Relaxed structures: PtAg3

In PtAg3, one Ag atom in 24 was replaced by Al or Ga. All runs used one cell of 32 atoms, in which the atoms and the lattice relaxed.

Al substituting for Ag in PtAg3 (Pm-3m), 1 in 24, relaxed in r2SCAN:
{"group": "P4/mmm", "cell": {"a": 7.979, "c": 8.314}, "sites": [["Ag", "1b", 0, 0, 0.5], ["Ag", "1c", 0.5, 0.5, 0], ["Ag", "1d", 0.5, 0.5, 0.5], ["Ag", "2e", 0, 0.5, 0.5], ["Ag", "2f", 0, 0.5, 0], ["Ag", "8s", 0, 0.25, 0.2565], ["Ag", "8t", 0.2506, 0.5, 0.2449], ["Al", "1a", 0, 0, 0], ["Pt", "4j", 0.2305, 0.2305, 0], ["Pt", "4k", 0.2526, 0.2526, 0.5]]}

Al substituting for Ag in PtAg3 (Pm-3m), 1 in 24, relaxed in PBEsol:
{"group": "P4/mmm", "cell": {"a": 7.914, "c": 8.19}, "sites": [["Ag", "1b", 0, 0, 0.5], ["Ag", "1c", 0.5, 0.5, 0], ["Ag", "1d", 0.5, 0.5, 0.5], ["Ag", "2e", 0, 0.5, 0.5], ["Ag", "2f", 0, 0.5, 0], ["Ag", "8s", 0, 0.2497, 0.2551], ["Ag", "8t", 0.2505, 0.5, 0.2459], ["Al", "1a", 0, 0, 0], ["Pt", "4j", 0.2346, 0.2346, 0], ["Pt", "4k", 0.2521, 0.2521, 0.5]]}

Al substituting for Ag in PtAg3 (Pm-3m), 1 in 24, relaxed in HSE06:
{"group": "P4/mmm", "cell": {"a": 8.003, "c": 8.37}, "sites": [["Ag", "1b", 0, 0, 0.5], ["Ag", "1c", 0.5, 0.5, 0], ["Ag", "1d", 0.5, 0.5, 0.5], ["Ag", "2e", 0, 0.5, 0.5], ["Ag", "2f", 0, 0.5, 0], ["Ag", "8s", 0, 0.2501, 0.257], ["Ag", "8t", 0.2505, 0.5, 0.245], ["Al", "1a", 0, 0, 0], ["Pt", "4j", 0.2281, 0.2281, 0], ["Pt", "4k", 0.2526, 0.2526, 0.5]]}

Ga substituting for Ag in PtAg3 (Pm-3m), 1 in 24, relaxed in r2SCAN:
{"group": "P4/mmm", "cell": {"a": 7.986, "c": 8.307}, "sites": [["Ag", "1b", 0, 0, 0.5], ["Ag", "1c", 0.5, 0.5, 0], ["Ag", "1d", 0.5, 0.5, 0.5], ["Ag", "2e", 0, 0.5, 0.5], ["Ag", "2f", 0, 0.5, 0], ["Ag", "8s", 0, 0.2506, 0.2568], ["Ag", "8t", 0.2507, 0.5, 0.2452], ["Ga", "1a", 0, 0, 0], ["Pt", "4j", 0.2326, 0.2326, 0], ["Pt", "4k", 0.2527, 0.2527, 0.5]]}

Ga substituting for Ag in PtAg3 (Pm-3m), 1 in 24, relaxed in PBEsol:
{"group": "P4/mmm", "cell": {"a": 7.917, "c": 8.191}, "sites": [["Ag", "1b", 0, 0, 0.5], ["Ag", "1c", 0.5, 0.5, 0], ["Ag", "1d", 0.5, 0.5, 0.5], ["Ag", "2e", 0, 0.5, 0.5], ["Ag", "2f", 0, 0.5, 0], ["Ag", "8s", 0, 0.2502, 0.2554], ["Ag", "8t", 0.2506, 0.5, 0.2461], ["Ga", "1a", 0, 0, 0], ["Pt", "4j", 0.236, 0.236, 0], ["Pt", "4k", 0.2522, 0.2522, 0.5]]}

Ga substituting for Ag in PtAg3 (Pm-3m), 1 in 24, relaxed in HSE06:
{"group": "P4/mmm", "cell": {"a": 8.012, "c": 8.358}, "sites": [["Ag", "1b", 0, 0, 0.5], ["Ag", "1c", 0.5, 0.5, 0], ["Ag", "1d", 0.5, 0.5, 0.5], ["Ag", "2e", 0, 0.5, 0.5], ["Ag", "2f", 0, 0.5, 0], ["Ag", "8s", 0, 0.2505, 0.257], ["Ag", "8t", 0.2506, 0.5, 0.2453], ["Ga", "1a", 0, 0, 0], ["Pt", "4j", 0.231, 0.231, 0], ["Pt", "4k", 0.2526, 0.2526, 0.5]]}
